Relaxed structures: RhAl3

In RhAl3, every Rh atom was replaced by Cu or Ru. Each began in the structure of RhAl3, and the atoms and the lattice relaxed within its symmetry.

RhAl3 (Pm-3n), relaxed in PBEsol (VASP):
{"group": "Pm-3n", "cell": {"a": 4.871}, "sites": [["Al", "6c", 0, 0.5, 0.25], ["Rh", "2a", 0, 0, 0]]}

RhAl3 (Pm-3n), relaxed in LDA (GPAW):
{"group": "Pm-3n", "cell": {"a": 4.841}, "sites": [["Al", "6c", 0, 0.5, 0.25], ["Rh", "2a", 0, 0, 0]]}

RhAl3 (Pm-3n), relaxed in SOGGA11 (VASP):
{"group": "Pm-3n", "cell": {"a": 4.919}, "sites": [["Al", "6c", 0, 0.5, 0.25], ["Rh", "2a", 0, 0, 0]]}

RhAl3 (Pm-3n), relaxed in HSE06 (VASP):
{"group": "Pm-3n", "cell": {"a": 4.869}, "sites": [["Al", "6c", 0, 0.5, 0.25], ["Rh", "2a", 0, 0, 0]]}

RhAl3 (Pm-3n), relaxed in optB88-vdW (SIESTA):
{"group": "Pm-3n", "cell": {"a": 4.94}, "sites": [["Al", "6c", 0, 0.5, 0.25], ["Rh", "2a", 0, 0, 0]]}

CuAl3 (Pm-3n), relaxed in r2SCAN (VASP):
{"group": "Pm-3n", "cell": {"a": 4.913}, "sites": [["Al", "6c", 0, 0.5, 0.25], ["Cu", "2a", 0, 0, 0]]}

CuAl3 (Pm-3n), relaxed in PBEsol (VASP):
{"group": "Pm-3n", "cell": {"a": 4.93}, "sites": [["Al", "6c", 0, 0.5, 0.25], ["Cu", "2a", 0, 0, 0]]}

CuAl3 (Pm-3n), relaxed in LDA (GPAW):
{"group": "Pm-3n", "cell": {"a": 4.886}, "sites": [["Al", "6c", 0, 0.5, 0.25], ["Cu", "2a", 0, 0, 0]]}

CuAl3 (Pm-3n), relaxed in SOGGA11 (VASP):
{"group": "Pm-3n", "cell": {"a": 5.04}, "sites": [["Al", "6c", 0, 0.5, 0.25], ["Cu", "2a", 0, 0, 0]]}

CuAl3 (Pm-3n), relaxed in HSE06 (VASP):
{"group": "Pm-3n", "cell": {"a": 4.965}, "sites": [["Al", "6c", 0, 0.5, 0.25], ["Cu", "2a", 0, 0, 0]]}

RuAl3 (Pm-3n), relaxed in r2SCAN (VASP):
{"group": "Pm-3n", "cell": {"a": 4.866}, "sites": [["Al", "6c", 0, 0.5, 0.25], ["Ru", "2a", 0, 0, 0]]}

RuAl3 (Pm-3n), relaxed in PBEsol (VASP):
{"group": "Pm-3n", "cell": {"a": 4.867}, "sites": [["Al", "6c", 0, 0.5, 0.25], ["Ru", "2a", 0, 0, 0]]}

RuAl3 (Pm-3n), relaxed in LDA (GPAW):
{"group": "Pm-3n", "cell": {"a": 4.832}, "sites": [["Al", "6c", 0, 0.5, 0.25], ["Ru", "2a", 0, 0, 0]]}

RuAl3 (Pm-3n), relaxed in SOGGA11 (VASP):
{"group": "Pm-3n", "cell": {"a": 4.91}, "sites": [["Al", "6c", 0, 0.5, 0.25], ["Ru", "2a", 0, 0, 0]]}

RuAl3 (Pm-3n), relaxed in HSE06 (VASP):
{"group": "Pm-3n", "cell": {"a": 4.862}, "sites": [["Al", "6c", 0, 0.5, 0.25], ["Ru", "2a", 0, 0, 0]]}

RuAl3 (Pm-3n), relaxed in optB88-vdW (SIESTA):
{"group": "Pm-3n", "cell": {"a": 4.933}, "sites": [["Al", "6c", 0, 0.5, 0.25], ["Ru", "2a", 0, 0, 0]]}
